Relaxed structures: Ga3Al2Sb5

Hydrostatic pressure was applied to Ga3Al2Sb5. The atoms and the lattice relaxed at each pressure.

Ga3Al2Sb5 (R3m), at 1.5 GPa, relaxed in PBE (VASP):
{"group": "R3m", "cell": {"a": 4.358, "c": 53.305}, "sites": [["Al", "3a", 0, 0, 0], ["Al", "3a", 0, 0, 0.8001], ["Ga", "3a", 0, 0, 0.2001], ["Ga", "3a", 0, 0, 0.4], ["Ga", "3a", 0, 0, 0.5999], ["Sb", "3a", 0, 0, 0.1501], ["Sb", "3a", 0, 0, 0.35], ["Sb", "3a", 0, 0, 0.55], ["Sb", "3a", 0, 0, 0.75], ["Sb", "3a", 0, 0, 0.9499]]}

Ga3Al2Sb5 (R3m), at 3 GPa, relaxed in PBE (VASP):
{"group": "R3m", "cell": {"a": 4.319, "c": 52.839}, "sites": [["Al", "3a", 0, 0, 0], ["Al", "3a", 0, 0, 0.8001], ["Ga", "3a", 0, 0, 0.2001], ["Ga", "3a", 0, 0, 0.4], ["Ga", "3a", 0, 0, 0.5999], ["Sb", "3a", 0, 0, 0.1501], ["Sb", "3a", 0, 0, 0.35], ["Sb", "3a", 0, 0, 0.55], ["Sb", "3a", 0, 0, 0.7499], ["Sb", "3a", 0, 0, 0.9498]]}

Ga3Al2Sb5 (R3m), at 6 GPa, relaxed in PBE (VASP):
{"group": "R3m", "cell": {"a": 4.255, "c": 52.051}, "sites": [["Al", "3a", 0, 0, 0], ["Al", "3a", 0, 0, 0.1999], ["Ga", "3a", 0, 0, 0.4001], ["Ga", "3a", 0, 0, 0.6], ["Ga", "3a", 0, 0, 0.7998], ["Sb", "3a", 0, 0, 0.0502], ["Sb", "3a", 0, 0, 0.2501], ["Sb", "3a", 0, 0, 0.45], ["Sb", "3a", 0, 0, 0.65], ["Sb", "3a", 0, 0, 0.8499]]}
